Mn2Mo2Cr3Ru (Pmmm)

This crystal was modelled from V4Cr3Ru (Pmmm) by replacing 50% of the V by Mn in an ordered pattern, then replacing V by Mo.

We optimised the atoms and lattice with plane-wave PBEsol, keeping the symmetry. For comparison we relaxed it with the machine-learned potential MACE-MPA-0.

Computing times, on virtual CPUs of a shared AMD EPYC server
Method | k-points | One run
PBEsol | 12×8×4 | 1.7 min on 1 CPU
MACE-MPA-0 | n/a | under 1 s on 1 CPU
PBEsol+DMFT (w2dynamics) | 12×8×4 | not given
One run is the wall time to compute the 8-atom cell from scratch, at fixed geometry with those k-points, plus any analysis of its bands, orbitals and charges, which differs between methods. DMFT's k-points and times are for primitive cells, which can have fewer atoms, and one run covers its bands and all the iterations of its loop.

The formation energy's elemental references include antiferromagnetic fcc Mn. Bulk Mn2Mo2Cr3Ru was computed with parallel spins. At its relaxed geometry under PBEsol, one antiparallel start ends within 15 meV per magnetic atom, so the true order is left open.

The crystal is orthorhombic (Pmmm). Its primitive cell in extended XYZ format, in Å:
8
Lattice="2.9795 0 0 0 4.1216 0 0 0 8.277" pbc="T T T"
Mn 0 0 0
Mn 0 0 4.139
Mo 0 2.061 1.99
Mo 0 2.061 6.288
Cr 1.49 2.061 0
Cr 1.49 0 2.042
Cr 1.49 0 6.235
Ru 1.49 2.061 4.139

Formation energy (eV/atom): MACE-MPA-0 gives 0.098
Volume per atom (Å³): MACE-MPA-0 gives 13.45
Bulk modulus (GPa): MACE-MPA-0 gives 196

The hybrid HSE06 in a DFT program has no result, as its electronic state failed the program's own checks. The hybrid HISS in a DFT program has no result, as its electronic state failed the program's own checks. Dynamical mean-field theory (PBEsol+DMFT in w2dynamics; U = 4.5 eV and J = 0.7 eV on Cr d; U = 6 eV and J = 0.76 eV on Mn d; U = 3.2 eV and J = 0.53 eV on Mo d; U = 4.7 eV and J = 0.62 eV on Ru d) describes the paramagnet at 600 K. Such results depend on U and J. The paramagnet is a metal whose carriers scatter off the localised d electrons of Mn, so no mass enhancement is given. It has unscreened d moments of up to 2.8 μB.

At 0 K, MACE-MPA-0 finds no imaginary vibration in a supercell of 64 atoms. In PBEsol it is unstable against its elements.